Relaxed structures: YCuIn5

One point defect at a time was put into YCuIn5: In-on-Cu antisite; In-on-Y antisite; Y interstitial. The perfect cell has 28 atoms. Its lattice was held, and the atoms relaxed.

YCuIn5 (P4/mmm), relaxed in r2SCAN+D3(BJ)-ATM:
{"group": "P4/mmm", "cell": {"a": 4.645, "c": 7.397}, "sites": [["Cu", "1b", 0, 0, 0.5], ["In", "1c", 0.5, 0.5, 0], ["In", "4i", 0, 0.5, 0.3007], ["Y", "1a", 0, 0, 0]]}

A neutral In-on-Cu antisite in YCuIn5 (P4/mmm), 28-atom cell, relaxed in r2SCAN:
{"group": "I4/mmm", "cell": {"a": 9.351, "c": 14.821}, "sites": [["Cu", "2b", 0, 0, 0.5], ["Cu", "4c", 0, 0.5, 0], ["In", "2a", 0, 0, 0], ["In", "8f", 0.25, 0.25, 0.25], ["In", "16n", 0, 0.2468, 0.4], ["In", "16n", 0, 0.2647, 0.1032], ["Y", "4d", 0, 0.5, 0.25], ["Y", "4e", 0, 0, 0.2453]]}

A neutral In-on-Cu antisite in YCuIn5 (P4/mmm), 28-atom cell, relaxed in PBEsol:
{"group": "I4/mmm", "cell": {"a": 9.156, "c": 15.012}, "sites": [["Cu", "2b", 0, 0, 0.5], ["Cu", "4c", 0, 0.5, 0], ["In", "2a", 0, 0, 0], ["In", "8f", 0.25, 0.25, 0.25], ["In", "16n", 0, 0.2469, 0.4003], ["In", "16n", 0, 0.264, 0.1038], ["Y", "4d", 0, 0.5, 0.25], ["Y", "4e", 0, 0, 0.2465]]}

A neutral In-on-Y antisite in YCuIn5 (P4/mmm), 28-atom cell, relaxed in r2SCAN:
{"group": "I4/mmm", "cell": {"a": 9.351, "c": 14.821}, "sites": [["Cu", "4d", 0, 0.5, 0.25], ["Cu", "4e", 0, 0, 0.256], ["In", "2a", 0, 0, 0], ["In", "8h", 0.2476, 0.2476, 0], ["In", "16n", 0, 0.2465, 0.1494], ["In", "16n", 0, 0.2513, 0.3502], ["Y", "2b", 0, 0, 0.5], ["Y", "4c", 0, 0.5, 0]]}

A neutral In-on-Y antisite in YCuIn5 (P4/mmm), 28-atom cell, relaxed in PBEsol:
{"group": "I4/mmm", "cell": {"a": 9.156, "c": 15.012}, "sites": [["Cu", "4d", 0, 0.5, 0.25], ["Cu", "4e", 0, 0, 0.2545], ["In", "2a", 0, 0, 0], ["In", "8h", 0.2479, 0.2479, 0], ["In", "16n", 0, 0.2477, 0.1503], ["In", "16n", 0, 0.251, 0.3503], ["Y", "2b", 0, 0, 0.5], ["Y", "4c", 0, 0.5, 0]]}

A neutral Y interstitial in YCuIn5 (P4/mmm), 28-atom cell, relaxed in r2SCAN:
{"group": "I4mm", "cell": {"a": 9.351, "c": 14.821}, "sites": [["Cu", "8c", 0.2458, 0.2458, 0.5007], ["In", "2a", 0, 0, 0.2516], ["In", "2a", 0, 0, 0.7652], ["In", "4b", 0, 0.5, 0.2697], ["In", "8d", 0, 0.2356, 0.0974], ["In", "8d", 0, 0.2422, 0.3981], ["In", "8d", 0, 0.2487, 0.9012], ["In", "8d", 0, 0.3216, 0.5969], ["Y", "2a", 0, 0, 0.56], ["Y", "8c", 0.2439, 0.2439, 0.7441]]}

A neutral Y interstitial in YCuIn5 (P4/mmm), 28-atom cell, relaxed in PBEsol:
{"group": "I4mm", "cell": {"a": 9.156, "c": 15.012}, "sites": [["Cu", "8c", 0.2454, 0.2454, 0.501], ["In", "2a", 0, 0, 0.2549], ["In", "2a", 0, 0, 0.762], ["In", "4b", 0, 0.5, 0.2683], ["In", "8d", 0, 0.2326, 0.0973], ["In", "8d", 0, 0.2452, 0.399], ["In", "8d", 0, 0.2486, 0.9013], ["In", "8d", 0, 0.3212, 0.5973], ["Y", "2a", 0, 0, 0.5576], ["Y", "8c", 0.2452, 0.2452, 0.7439]]}

A neutral Y interstitial in YCuIn5 (P4/mmm), 28-atom cell, relaxed in r2SCAN+D3(BJ)-ATM:
{"group": "I4mm", "cell": {"a": 9.29, "c": 14.795}, "sites": [["Cu", "8c", 0.2458, 0.2458, 0.5007], ["In", "2a", 0, 0, 0.2521], ["In", "2a", 0, 0, 0.765], ["In", "4b", 0, 0.5, 0.2696], ["In", "8d", 0, 0.2349, 0.0974], ["In", "8d", 0, 0.2428, 0.3982], ["In", "8d", 0, 0.2487, 0.9013], ["In", "8d", 0, 0.3219, 0.5969], ["Y", "2a", 0, 0, 0.5598], ["Y", "8c", 0.244, 0.244, 0.7441]]}
